Rb4AuH3 (Fmmm)

Rb4AuH3 was derived from Cs4AuH3 (Pmmm) by rearranging the H and Au atoms into a pattern of space group Fmmm, then replacing Cs by Rb.

Method
GPAW relaxed the cell in PBEsol, with GPAW's PBE PAW data sets, plane waves to 550 eV, Gaussian smearing of 0.02 eV. That geometry also served for the hybrid HSE06 (VASP). A copy was also relaxed with the machine-learned potential SevenNet-0.

Computing times, on virtual CPUs of a shared Intel Xeon server
Method | k-points | One run
PBEsol (GPAW) | 4×4×4 | 3.3 min on 4 CPUs
r2SCAN (VASP) | 4×4×4 | not given
MS0 (VASP) | 4×4×4 | not given
r2SCAN50 (VASP) | 2×2×2 | not given
HSE06 (VASP) | 2×2×2 | not given
SevenNet-0 | n/a | under 1 s on 1 CPU
One run is the wall time to compute the 16-atom cell from scratch, at fixed geometry with those k-points, plus any analysis of its bands, orbitals and charges, which differs between methods.

A review of the runs doubts the band gap from HSE06 (VASP), r2SCAN50 (VASP) and MS0 (VASP), as the result may owe much to the strain of another method's geometry.

Structure
The crystal is orthorhombic (Fmmm). Its primitive cell in fractional coordinates:
a, b, c = 7.712, 7.712, 9.514 Å; α, β, γ = 106.6°, 106.6°, 107.17°
H 0.5 0 0.5
H 0 0.5 0.5
H 0.8821 0.8821 0.2642
H 0.6179 0.6179 0.7358
H 0.25 0.75 0
H 0.75 0.25 0
Au 0.3401 0.3401 0.1802
Au 0.1599 0.1599 0.8198
Rb 0.9453 0.9453 0
Rb 0.5547 0.5547 0
Rb 0.25 0.25 0.5
Rb 0.75 0.75 0.5
Rb 0.1166 0.6361 0.2527
Rb 0.6361 0.1166 0.2527
Rb 0.3834 0.8639 0.7473
Rb 0.8639 0.3834 0.7473

Properties
Property | Method and value
Band gap (eV) | PBEsol gives 1.85, HSE06 gives 2.48
Formation energy (eV/atom) | PBEsol gives −0.126, SevenNet-0 gives −0.155
Volume per atom (Å³) | PBEsol gives 29.62, SevenNet-0 gives 33.90
Bulk modulus (GPa) | SevenNet-0 gives 9

In PBEsol the gap is direct; the valence edge is mainly H s; the conduction edge is mainly Au p, Rb s and Rb d. r2SCAN50 typically makes a semiconductor's gap 2.2 eV too wide. The hybrid r2SCAN50 in the program VASP disagrees on the band gap, giving 4.38 eV.

Stability
At 0 K, SevenNet-0 finds no imaginary vibration in a supercell of 64 atoms.